Relaxed structures: Cd3Hg3S2Te4

In Cd3Hg3S2Te4, every Hg atom was replaced by Mg or Zn. Each began in the structure of Cd3Hg3S2Te4, and the atoms and the lattice relaxed within its symmetry.

Cd3Mg3S2Te4 (Pm), relaxed in PBEsol (VASP):
{"group": "Pm", "cell": {"a": 7.578, "b": 4.406, "c": 10.826, "beta": 90.18}, "sites": [["Cd", "1a", 0.3325, 0, 0.647], ["Cd", "1a", 0.6714, 0, 0.3554], ["Cd", "1b", 0.5034, 0.5, 0.9999], ["Mg", "1a", 0.9932, 0, 0.0019], ["Mg", "1b", 0.1668, 0.5, 0.3606], ["Mg", "1b", 0.8303, 0.5, 0.6407], ["S", "1a", 0.6712, 0, 0.5898], ["S", "1b", 0.1595, 0.5, 0.5846], ["Te", "1a", 0.009, 0, 0.2574], ["Te", "1a", 0.3271, 0, 0.9052], ["Te", "1b", 0.4976, 0.5, 0.2585], ["Te", "1b", 0.838, 0.5, 0.8989]]}

Cd3Zn3S2Te4 (Pm), relaxed in PBEsol (VASP):
{"group": "Pm", "cell": {"a": 7.446, "b": 4.271, "c": 10.472, "beta": 90.23}, "sites": [["Cd", "1a", 0.3288, 0, 0.3626], ["Cd", "1a", 0.678, 0, 0.6374], ["Cd", "1b", 0.5049, 0.5, 0.9942], ["S", "1a", 0.6855, 0, 0.3974], ["S", "1b", 0.1445, 0.5, 0.4296], ["Te", "1a", 0.0109, 0, 0.753], ["Te", "1a", 0.322, 0, 0.0968], ["Te", "1b", 0.4849, 0.5, 0.7302], ["Te", "1b", 0.8477, 0.5, 0.0954], ["Zn", "1a", 0.0004, 0, 0.0038], ["Zn", "1b", 0.1535, 0.5, 0.6512], ["Zn", "1b", 0.8389, 0.5, 0.3484]]}
